Tetragonal TiRh2Cu from first principles

This crystal was derived from ZrRh2Cu (P4/mmm) by replacing Zr by Ti.

How was it computed?
We optimised the atoms and lattice with plane-wave r2SCAN, keeping the symmetry. For comparison we relaxed it with the hybrid HSE06.

Computing times, on virtual CPUs of a shared Intel Xeon server
Method | k-points | One run
r2SCAN | 9×9×10 | 46 s on 1 CPU
r2SCAN+SOC | 9×9×10 | 2.4 min on 1 CPU
HSE06 | 7×7×8 | 83 s on 2 CPUs
One run is the wall time to compute the 4-atom cell from scratch, at fixed geometry with those k-points, plus any analysis of its bands, orbitals and charges, which differs between methods.

The plasma energy is the unscreened one, from the bands' slopes on the Fermi surface, which was sampled on a fine grid of its own, and not on the k-mesh. It is not the plasmon's energy, which is shifted by transitions between bands. Among metals that have been measured, Drude fits to optical data mostly come within 10% of such values for simple and noble metals. They are up to about 40% lower for transition metals and their compounds, and lower still for strongly correlated ones. The mean over directions is a root mean square. The resistivity is only the part that phonons cause in a perfect, ordered crystal, by the Boltzmann equation with harmonic phonons and no thermal expansion. In tests, half of 74 compounds measured 1.1 to 2 times r2SCAN's value, or 1.2 to 2.1 times PBEsol's, in part from their defects. A quarter measured more, carbides often several times as much, and a few about a third less than was computed. The mean over directions is the inverse of the mean conductivity, and is near a polycrystal's value. HSE06 tends to make a metal's bands too wide and its moments too large, so a GGA is often nearer to measurement.

What does the calculation predict?
Property | Method and value
Formation energy (eV/atom) | r2SCAN gives −0.584, HSE06 gives −0.658
Volume per atom (Å³) | r2SCAN gives 13.43, HSE06 gives 13.38
Resistivity from phonons at 300 K (mean over directions), in μΩ cm | r2SCAN gives 32.9
Drude plasma energy (mean over directions), in eV | r2SCAN gives 4.02

It has no band gap in r2SCAN, and the states at the Fermi level are mainly Rh d. It has none in HSE06 either.

What is known of its stability?
At 0 K, r2SCAN finds no imaginary vibration in a supercell of 144 atoms.

Where are the atoms?
The crystal is tetragonal, P4/mmm (No. 123), with a = 3.922 Å, c = 3.494 Å. Its sites are Cu 1c (1/2, 1/2, 0); Ti 1a (0, 0, 0); Rh 2e (0, 1/2, 1/2).